Relaxed structures: Cs2ZrCl4Br2

One point defect at a time was put into Cs2ZrCl4Br2: Br vacancy; Cs vacancy. The perfect cell has 36 atoms. Its lattice was held, and the atoms relaxed.

Cs2ZrCl4Br2 (C2/m), relaxed in r2SCAN:
{"group": "C2/m", "cell": {"a": 12.99, "b": 7.448, "c": 6.184, "beta": 90.91}, "sites": [["Br", "4i", 0.1678, 0, 0.763], ["Cl", "8j", 0.0782, 0.2377, 0.229], ["Cs", "4i", 0.1622, 0.5, 0.7378], ["Zr", "2a", 0, 0, 0]]}

Cs2ZrCl4Br2 (C2/m), relaxed in PBEsol:
{"group": "C2/m", "cell": {"a": 12.78, "b": 7.337, "c": 6.109, "beta": 90.7}, "sites": [["Br", "4i", 0.1688, 0, 0.7593], ["Cl", "8j", 0.0791, 0.2394, 0.2297], ["Cs", "4i", 0.1624, 0.5, 0.7444], ["Zr", "2a", 0, 0, 0]]}

Cs2ZrCl4Br2 (C2/m), relaxed in r2SCAN+rVV10:
{"group": "C2/m", "cell": {"a": 12.805, "b": 7.341, "c": 6.042, "beta": 91.16}, "sites": [["Br", "4i", 0.1692, 0, 0.7588], ["Cl", "8j", 0.0795, 0.241, 0.2342], ["Cs", "4i", 0.1615, 0.5, 0.7369], ["Zr", "2a", 0, 0, 0]]}

A neutral Br vacancy in Cs2ZrCl4Br2 (C2/m), 36-atom cell, spin-polarized, relaxed in r2SCAN:
35
Lattice="-0.0224 7.4485 -6.1839 -0.0224 -7.4485 -6.1839 -12.9886 0 -0.1595" pbc="T T T"
Cs -4.43 0 -10.775
Br -8.693 -3.669 -7.777
Cs -2.152 -3.708 -7.841
Cl -11.976 -1.753 -7.806
Cs -8.56 0 -7.832
Cl -11.976 1.753 -7.806
Br -8.693 3.669 -7.777
Cs -2.152 3.708 -7.841
Cl -5.535 -5.49 -7.661
Br -2.199 0 -7.71
Cl -5.535 5.49 -7.661
Cl -5.495 -1.952 -7.632
Cl -5.495 1.952 -7.632
Cl -11.676 -5.721 -7.495
Cl -11.676 5.721 -7.495
Zr -13.009 0 -6.384
Zr -6.539 -3.732 -6.253
Zr -6.539 3.732 -6.253
Cl -1.037 -5.617 -4.868
Cl -7.628 -5.517 -4.895
Br -10.842 0 -4.859
Cl -7.628 5.517 -4.895
Cl -1.037 5.617 -4.868
Cl -7.555 -1.953 -4.844
Cl -1.022 -1.771 -4.817
Cl -1.022 1.771 -4.817
Cl -7.555 1.953 -4.844
Cs -10.914 -3.675 -4.659
Br -4.377 -3.744 -4.738
Cs -10.914 3.675 -4.659
Br -4.377 3.744 -4.738
Cs -4.419 0 -4.648
Cs -8.518 0 -1.834
Br -2.409 0 -1.503
Zr -0.159 0 -0.178

A neutral Br vacancy in Cs2ZrCl4Br2 (C2/m), 36-atom cell, spin-polarized, relaxed in PBEsol:
35
Lattice="-0.0105 7.3367 -6.1087 -0.0105 -7.3367 -6.1087 -12.7793 0 -0.1333" pbc="T T T"
Cl -0.991 -1.712 -10.792
Cl -0.991 1.712 -10.792
Cs -4.469 0 -10.636
Br -8.559 -3.652 -7.697
Cs -2.136 -3.599 -7.686
Cl -11.744 -1.746 -7.694
Cs -8.421 0 -7.654
Cl -11.744 1.746 -7.694
Cs -2.136 3.599 -7.686
Br -8.559 3.652 -7.697
Cl -5.369 -5.448 -7.559
Cl -5.391 -1.922 -7.564
Br -2.181 0 -7.622
Cl -5.391 1.922 -7.564
Cl -5.369 5.448 -7.559
Cl -11.564 -5.654 -7.358
Cl -11.564 5.654 -7.358
Zr -12.776 0 -6.275
Zr -6.412 -3.692 -6.177
Zr -6.412 3.692 -6.177
Cl -7.511 -5.457 -4.823
Cl -7.422 -1.918 -4.777
Cl -7.422 1.918 -4.777
Cl -7.511 5.457 -4.823
Br -4.254 -3.699 -4.664
Cl -1.002 -1.779 -4.748
Br -10.63 0 -4.734
Cs -4.38 0 -4.694
Cl -1.002 1.779 -4.748
Br -4.254 3.699 -4.664
Cs -10.666 -3.569 -4.643
Cs -10.666 3.569 -4.643
Cs -8.333 0 -1.797
Br -2.28 0 -1.639
Zr -0.262 0 -0.151

A neutral Br vacancy in Cs2ZrCl4Br2 (C2/m), 36-atom cell, spin-polarized, relaxed in r2SCAN+rVV10:
35
Lattice="-0.0353 7.3414 -6.0423 -0.0353 -7.3414 -6.0423 -12.8032 0 -0.1836" pbc="T T T"
Cs -4.412 0 -10.521
Cs -2.111 -3.659 -7.674
Cl -11.803 -1.748 -7.678
Cs -8.471 0 -7.71
Cl -11.803 1.748 -7.678
Cs -2.111 3.659 -7.674
Br -8.603 -3.623 -7.64
Br -2.202 0 -7.551
Br -8.603 3.623 -7.64
Cl -5.454 -5.436 -7.533
Cl -5.419 -1.902 -7.509
Cl -5.419 1.902 -7.509
Cl -5.454 5.436 -7.533
Cl -11.545 -5.609 -7.409
Cl -11.545 5.609 -7.409
Zr -12.835 0 -6.252
Zr -6.453 -3.678 -6.127
Zr -6.453 3.678 -6.127
Cl -7.545 -5.464 -4.77
Cl -7.545 5.464 -4.77
Cl -1.038 -5.518 -4.709
Cl -7.469 -1.902 -4.725
Cl -1.031 -1.768 -4.662
Br -10.674 0 -4.738
Cl -1.031 1.768 -4.662
Cl -7.469 1.902 -4.725
Cl -1.038 5.518 -4.709
Br -4.296 -3.689 -4.623
Cs -10.771 -3.63 -4.571
Cs -10.771 3.63 -4.571
Br -4.296 3.689 -4.623
Cs -4.379 0 -4.544
Cs -8.401 0 -1.786
Br -2.392 0 -1.478
Zr -0.15 0 -0.165

A neutral Cs vacancy in Cs2ZrCl4Br2 (C2/m), 36-atom cell, spin-polarized, relaxed in r2SCAN:
35
Lattice="-0.0224 7.4485 -6.1839 -0.0224 -7.4485 -6.1839 -12.9886 0 -0.1595" pbc="T T T"
Zr -13.015 0 -12.501
Br -10.882 0 -10.982
Cs -4.583 0 -10.736
Cs -2.136 -3.739 -7.823
Br -8.65 -3.64 -7.844
Br -8.65 3.64 -7.844
Cs -2.136 3.739 -7.823
Cl -11.969 -5.685 -7.731
Cl -5.472 -5.482 -7.653
Cl -12.042 -1.792 -7.731
Br -2.197 0 -7.718
Cl -12.042 1.792 -7.731
Cl -5.472 5.482 -7.653
Cl -11.969 5.685 -7.731
Cl -5.384 -1.969 -7.634
Cl -5.384 1.969 -7.634
Zr -12.999 0 -6.362
Zr -6.539 -3.679 -6.301
Zr -6.539 3.679 -6.301
Cl -7.578 -5.464 -4.952
Cl -7.578 5.464 -4.952
Cl -1.045 -5.671 -4.788
Cl -7.512 -1.966 -4.838
Cl -1.075 -1.752 -4.786
Br -10.865 0 -4.813
Cl -1.075 1.752 -4.786
Cl -7.512 1.966 -4.838
Cl -1.045 5.671 -4.788
Cs -10.862 -3.732 -4.709
Br -4.369 -3.746 -4.717
Cs -10.862 3.732 -4.709
Br -4.369 3.746 -4.717
Cs -4.438 0 -4.621
Cs -8.573 0 -1.724
Br -2.162 0 -1.497

A neutral Cs vacancy in Cs2ZrCl4Br2 (C2/m), 36-atom cell, spin-polarized, relaxed in PBEsol:
35
Lattice="-0.0105 7.3367 -6.1087 -0.0105 -7.3367 -6.1087 -12.7793 0 -0.1333" pbc="T T T"
Zr -12.781 0 -12.325
Br -10.674 0 -10.8
Cs -4.492 0 -10.624
Br -8.505 -3.598 -7.759
Br -8.505 3.598 -7.759
Cs -2.093 -3.681 -7.682
Cs -2.093 3.681 -7.682
Cl -11.748 -5.588 -7.618
Cl -11.821 -1.78 -7.614
Br -2.155 0 -7.647
Cl -11.821 1.78 -7.614
Cl -11.748 5.588 -7.618
Cl -5.353 -5.419 -7.546
Cl -5.265 -1.932 -7.535
Cl -5.265 1.932 -7.535
Cl -5.353 5.419 -7.546
Zr -12.776 0 -6.255
Zr -6.421 -3.627 -6.211
Zr -6.421 3.627 -6.211
Cl -7.46 -5.399 -4.87
Cl -7.46 5.399 -4.87
Cl -7.398 -1.926 -4.763
Cl -7.398 1.926 -4.763
Cl -1.031 -5.573 -4.725
Cs -10.672 -3.673 -4.676
Cl -1.07 -1.737 -4.724
Br -10.677 0 -4.699
Cl -1.07 1.737 -4.724
Cs -10.672 3.673 -4.676
Cl -1.031 5.573 -4.725
Br -4.282 -3.691 -4.625
Cs -4.361 0 -4.599
Br -4.282 3.691 -4.625
Cs -8.431 0 -1.65
Br -2.133 0 -1.501

A neutral Cs vacancy in Cs2ZrCl4Br2 (C2/m), 36-atom cell, spin-polarized, relaxed in r2SCAN+rVV10:
35
Lattice="-0.0353 7.3414 -6.0423 -0.0353 -7.3414 -6.0423 -12.8032 0 -0.1836" pbc="T T T"
Zr -12.85 0 -12.237
Br -10.724 0 -10.72
Cs -4.516 0 -10.523
Cs -2.116 -3.683 -7.654
Br -8.581 -3.572 -7.694
Br -8.581 3.572 -7.694
Cs -2.116 3.683 -7.654
Cl -11.797 -5.581 -7.611
Cl -11.867 -1.793 -7.626
Br -2.197 0 -7.564
Cl -11.867 1.793 -7.626
Cl -11.797 5.581 -7.611
Cl -5.409 -5.419 -7.521
Cl -5.333 -1.905 -7.507
Cl -5.333 1.905 -7.507
Cl -5.409 5.419 -7.521
Zr -12.808 0 -6.252
Zr -6.468 -3.617 -6.164
Zr -6.468 3.617 -6.164
Cl -7.492 -5.403 -4.811
Cl -7.492 5.403 -4.811
Cl -7.434 -1.906 -4.7
Br -10.666 0 -4.735
Cl -7.434 1.906 -4.7
Cl -1.055 -5.565 -4.647
Cs -10.738 -3.672 -4.62
Br -4.291 -3.682 -4.605
Cl -1.064 -1.749 -4.648
Cl -1.064 1.749 -4.648
Cs -10.738 3.672 -4.62
Br -4.291 3.682 -4.605
Cl -1.055 5.565 -4.647
Cs -4.377 0 -4.512
Cs -8.456 0 -1.7
Br -2.155 0 -1.484
